Crystal record: Fe2CoPt2 (I4mm)

Fe2CoPt2 was modelled from Fe2CoNi2 (Fmm2; itself made from Fe by substitution) by replacing Ni by Pt.

How was it computed?
The geometry is from PBEsol (VASP, 500 eV cutoff) under symmetry constraints. Single-point runs followed with revTPSS (VASP) and PBE (Quantum ESPRESSO). Values from the machine-learned potential PET-OMat-S follow a separate relaxation.

Computing times, on virtual CPUs of a shared server
Method | k-points | One run
PBEsol (VASP) | 15×15×15 | not given
PBE (Quantum ESPRESSO) | 15×15×15 | 4.1 min on 16 CPUs
revTPSS (VASP) | 15×15×15 | not given
PET-OMat-S | n/a | under 1 s on 1 CPU
One run is the wall time to compute the 5-atom cell from scratch, at fixed geometry with those k-points, plus any analysis of its bands, orbitals and charges, which differs between methods.

The cell's proportions changed by 23% as it relaxed. The density of states is a broadened average over interpolated bands, and can be 20% or more from the value at the Fermi level itself. The spins were started parallel, and another order may lie lower.

What does the calculation predict?
Formation energy (eV/atom): PBEsol gives −0.059, PET-OMat-S gives −0.084
Spin moment per atom (μB): PBEsol gives 1.56, revTPSS gives 1.60, PBE gives 1.58
Volume per atom (Å³): PBEsol gives 12.72, PET-OMat-S gives 13.26
Bulk modulus (GPa): PET-OMat-S gives 191
Density of states at E_F (states/eV per atom): PBEsol gives 0.79, revTPSS gives 0.68, PBE gives 0.72

It has no band gap in PBEsol, and the states at the Fermi level are mainly Pt d, Fe d and Co d. The force field EAM has no result, as it relaxes the crystal to another structure.

What is known of its stability?
At 0 K, PET-OMat-S finds it unstable, with imaginary vibration in a supercell of 80 atoms (down to 44i cm⁻¹).

Where are the atoms?
The crystal is tetragonal, I4mm (No. 107), with a = 2.763 Å, c = 16.670 Å. Its sites are Fe 2a (0, 0, 0.0028), 2a (0, 0, 0.4132); Co 2a (0, 0, 0.5849); Pt 2a (0, 0, 0.8111), 2a (0, 0, 0.1879).